Relaxed structures: GeSb4Te4

In GeSb4Te4, every Te atom was replaced by S or Se. Each began in the structure of GeSb4Te4, and the atoms and the lattice relaxed within its symmetry.

GeSb4Te4 (P-3m1), relaxed in rev-vdW-DF2 (VASP):
{"group": "P-3m1", "cell": {"a": 4.316, "c": 17.335}, "sites": [["Ge", "1a", 0, 0, 0], ["Sb", "2d", "1/3", "2/3", 0.2119], ["Sb", "2d", "1/3", "2/3", 0.5453], ["Te", "2c", 0, 0, 0.311], ["Te", "2d", "1/3", "2/3", 0.9031]]}

GeSb4Se4 (P-3m1), held on the lattice of GeSb4Te4, relaxed in rev-vdW-DF2 (VASP):
{"group": "P-3m1", "cell": {"a": 4.316, "c": 17.332}, "sites": [["Ge", "1a", 0, 0, 0], ["Sb", "2d", "1/3", "2/3", 0.1959], ["Sb", "2d", "1/3", "2/3", 0.5457], ["Se", "2c", 0, 0, 0.2809], ["Se", "2d", "1/3", "2/3", 0.9099]]}
